Relaxed structures: MgPbSe2

In MgPbSe2, one Se atom in 16 (next to 3 Mg and 3 Pb) was replaced by P, S or Br. All runs used one cell of 32 atoms, in which the atoms and the lattice relaxed.

P substituting for Se (next to 3 Mg and 3 Pb) in MgPbSe2 (C2/m), 1 in 16, relaxed in r2SCAN:
32
Lattice="-6.8119 -6.1316 0.0532 -5.5195 2.0449 -7.0493 1.3146 -8.1992 -7.1249" pbc="T T T"
Pb -6.141 -8.234 -13.268
Se -8.143 -10.269 -12.055
Mg -9.839 -8.171 -11.457
Mg -3.027 -6.172 -11.41
Se -4.871 -8.202 -10.599
Se -4.895 -4.093 -10.634
Mg -6.691 -6.122 -9.766
Mg -6.72 -10.272 -9.69
Se -8.412 -8.167 -9.073
P -1.621 -6.131 -9.059
Se -8.411 -4.084 -9.059
Pb -3.469 -4.188 -8.079
Pb -3.432 -8.097 -8.039
Pb -10.379 -6.148 -7.899
Se 1.3 -8.201 -7.116
Se -5.511 -6.152 -7.061
Se -5.493 -10.216 -7.046
Se -5.509 -2.056 -7.025
Pb -0.654 -6.124 -6.371
Pb -7.456 -8.184 -6.148
Pb -7.45 -4.099 -6.147
Se -2.603 -8.185 -5.06
Se -2.639 -4.112 -5.069
Se -9.45 -6.126 -4.952
Mg -4.317 -6.16 -4.389
Mg -4.331 -2.066 -4.402
Se -6.154 -8.199 -3.501
Se -6.171 -4.096 -3.473
Mg -1.175 -4.11 -2.73
Mg -8.049 -6.058 -2.574
Se -2.883 -2.057 -2.014
Pb -4.851 -4.08 -0.836

P substituting for Se (next to 3 Mg and 3 Pb) in MgPbSe2 (C2/m), 1 in 16, relaxed in PBEsol (doubtful: it relaxed to a cell whose proportions differ from the given one's by over 8%):
32
Lattice="-6.7638 -6.0878 0.0348 -5.4964 2.0275 -6.9667 1.2906 -8.1449 -7.0314" pbc="T T T"
Se -4.215 -6.121 -13.97
Pb -6.148 -8.188 -13.115
Se -8.1 -10.208 -11.914
Mg -9.827 -8.121 -11.342
Mg -3.064 -6.139 -11.285
Se -4.859 -8.165 -10.473
Se -4.881 -4.06 -10.518
Mg -6.661 -10.205 -9.557
Mg -6.63 -6.083 -9.626
Se -8.379 -8.106 -8.984
P -1.626 -6.089 -8.973
Se -8.379 -4.057 -8.964
Pb -3.453 -4.155 -7.968
Pb -3.412 -8.044 -7.93
Pb -10.308 -6.099 -7.81
Se -5.458 -10.137 -6.975
Se -5.487 -6.112 -6.994
Se -5.487 -2.053 -6.97
Pb -0.681 -6.082 -6.288
Pb -7.442 -8.131 -6.094
Pb -7.431 -4.074 -6.088
Se -2.581 -8.133 -4.999
Se -2.624 -4.087 -5.007
Se -9.384 -6.094 -4.914
Mg -4.333 -6.119 -4.357
Mg -4.346 -2.054 -4.364
Se -6.126 -8.121 -3.471
Se -6.123 -4.07 -3.449
Mg -1.139 -4.077 -2.664
Mg -7.967 -6.019 -2.543
Se -2.876 -2.043 -1.999
Pb -4.807 -4.053 -0.823

S substituting for Se (next to 3 Mg and 3 Pb) in MgPbSe2 (C2/m), 1 in 16, relaxed in r2SCAN:
32
Lattice="-6.8005 -6.1517 0.0555 -5.5095 2.0527 -7.1425 1.2943 -8.2037 -7.1966" pbc="T T T"
Pb -6.142 -8.196 -13.417
Se -8.164 -10.259 -12.237
Mg -9.789 -8.204 -11.465
Mg -2.917 -6.149 -11.36
Se -4.81 -8.096 -10.774
Se -4.847 -4.125 -10.75
Mg -6.698 -6.165 -9.921
Mg -6.797 -10.382 -9.809
Se -8.348 -8.218 -9.155
S -1.594 -6.136 -9.193
Se -8.367 -4.107 -9.209
Pb -3.579 -8.211 -8.075
Pb -10.371 -6.133 -8.028
Pb -3.556 -4.101 -8.037
Se -5.539 -10.254 -7.263
Se -5.488 -2.053 -7.155
Se -5.491 -6.147 -7.083
Pb -0.625 -6.168 -6.269
Pb -7.44 -8.199 -6.194
Pb -7.462 -4.095 -6.231
Se -2.618 -8.218 -5.137
Se -2.63 -4.104 -5.117
Se -9.425 -6.131 -5.039
Mg -4.313 -6.164 -4.433
Mg -4.314 -2.044 -4.402
Se -6.096 -8.311 -3.569
Se -6.167 -4.069 -3.561
Mg -1.184 -4.084 -2.741
Mg -8.12 -6.016 -2.616
Se -2.893 -2.043 -2.051
Pb -4.866 -4.11 -0.881
Se -6.894 -6.153 -0.169

S substituting for Se (next to 3 Mg and 3 Pb) in MgPbSe2 (C2/m), 1 in 16, relaxed in PBEsol (doubtful: it relaxed to a cell whose proportions differ from the given one's by over 8%):
32
Lattice="-6.7477 -6.1089 0.0494 -5.4707 2.0368 -7.0307 1.2775 -8.1453 -7.0796" pbc="T T T"
Pb -6.123 -8.143 -13.208
Se -8.086 -10.184 -12.048
Mg -9.79 -8.139 -11.388
Mg -2.961 -6.11 -11.285
Se -4.809 -8.107 -10.578
Se -4.828 -4.088 -10.589
Mg -6.703 -10.283 -9.661
Mg -6.619 -6.122 -9.705
S -1.585 -6.103 -9.072
Se -8.325 -4.073 -9.055
Se -8.325 -8.164 -9.038
Pb -3.51 -8.135 -7.944
Pb -10.274 -6.1 -7.892
Pb -3.505 -4.087 -7.934
Se -5.468 -10.17 -7.065
Se -5.472 -6.11 -7.023
Se -5.45 -2.049 -7.046
Pb -0.662 -6.116 -6.198
Pb -7.421 -8.141 -6.123
Pb -7.425 -4.071 -6.141
Se -2.594 -8.151 -5.033
Se -9.354 -6.097 -4.966
Se -2.615 -4.075 -5.027
Mg -4.322 -6.12 -4.372
Mg -4.32 -2.03 -4.362
Se -6.092 -8.175 -3.502
Se -6.12 -4.057 -3.494
Mg -1.145 -4.063 -2.67
Mg -7.982 -6.006 -2.571
Se -2.866 -2.027 -2.013
Pb -4.798 -4.076 -0.855
Se -6.784 -6.106 -0.039

Br substituting for Se (next to 3 Mg and 3 Pb) in MgPbSe2 (C2/m), 1 in 16, relaxed in r2SCAN:
32
Lattice="-6.8482 -6.0752 0.1715 -5.4388 2.0393 -7.1536 1.4122 -8.0885 -7.295" pbc="T T T"
Pb -6.022 -8.054 -13.481
Se -8.026 -10.084 -12.255
Mg -2.927 -6.029 -11.917
Mg -9.702 -8.12 -11.45
Se -4.684 -8.045 -10.787
Se -4.712 -4.056 -10.838
Mg -6.478 -9.991 -9.947
Mg -6.623 -6.089 -9.842
Br -1.297 -6.043 -9.486
Se -8.27 -4.041 -9.169
Se -8.284 -8.121 -9.143
Pb -3.497 -8.103 -7.966
Pb -3.527 -4.044 -7.966
Pb -10.303 -6.057 -7.941
Se -5.456 -10.107 -7.217
Se -5.437 -2.033 -7.213
Se -5.444 -14.133 -7.148
Se -5.491 -6.083 -7.111
Pb -7.452 -8.126 -6.201
Pb -0.621 -6.048 -6.239
Pb -7.443 -4.032 -6.193
Se -2.606 -8.135 -5.055
Se -2.646 -4.05 -5.065
Se -9.462 -6.066 -4.968
Mg -4.288 -6.083 -4.34
Mg -4.257 -1.991 -4.296
Se -6.13 -8.109 -3.498
Se -6.142 -4.036 -3.491
Mg -7.916 -6.161 -2.71
Mg -1.182 -4.029 -2.687
Se -2.806 -1.963 -2.01
Pb -4.863 -4.027 -0.788

Br substituting for Se (next to 3 Mg and 3 Pb) in MgPbSe2 (C2/m), 1 in 16, relaxed in PBEsol (doubtful: it relaxed to a cell whose proportions differ from the given one's by over 8%):
32
Lattice="-6.79 -6.0351 0.162 -5.4023 2.0286 -7.0506 1.395 -8.0375 -7.1818" pbc="T T T"
Pb -6.004 -7.999 -13.295
Se -7.961 -10.024 -12.072
Mg -2.934 -5.993 -11.735
Mg -9.683 -8.063 -11.359
Se -4.693 -4.036 -10.661
Se -4.652 -7.976 -10.622
Mg -6.412 -9.932 -9.782
Mg -6.535 -6.048 -9.672
Br -1.325 -6 -9.323
Se -8.242 -8.073 -9.022
Se -8.219 -4.005 -9.045
Pb -3.455 -8.061 -7.855
Pb -3.481 -4.001 -7.866
Pb -10.194 -6.014 -7.823
Se -5.412 -10.05 -7.067
Se -5.386 -2.007 -7.054
Se -5.44 -6.041 -6.996
Pb -0.644 -6.026 -6.157
Pb -7.416 -8.064 -6.111
Pb -7.407 -4.006 -6.11
Se -2.572 -8.08 -4.971
Se -2.602 -4.023 -4.993
Se -9.37 -6.02 -4.885
Mg -4.289 -6.041 -4.324
Mg -4.276 -1.981 -4.31
Se -6.079 -8.073 -3.446
Se -6.102 -4.003 -3.44
Mg -7.818 -6.114 -2.62
Mg -1.134 -3.999 -2.641
Se -2.811 -1.956 -1.993
Pb -4.791 -4.004 -0.785
Se -6.809 -6.008 0.105
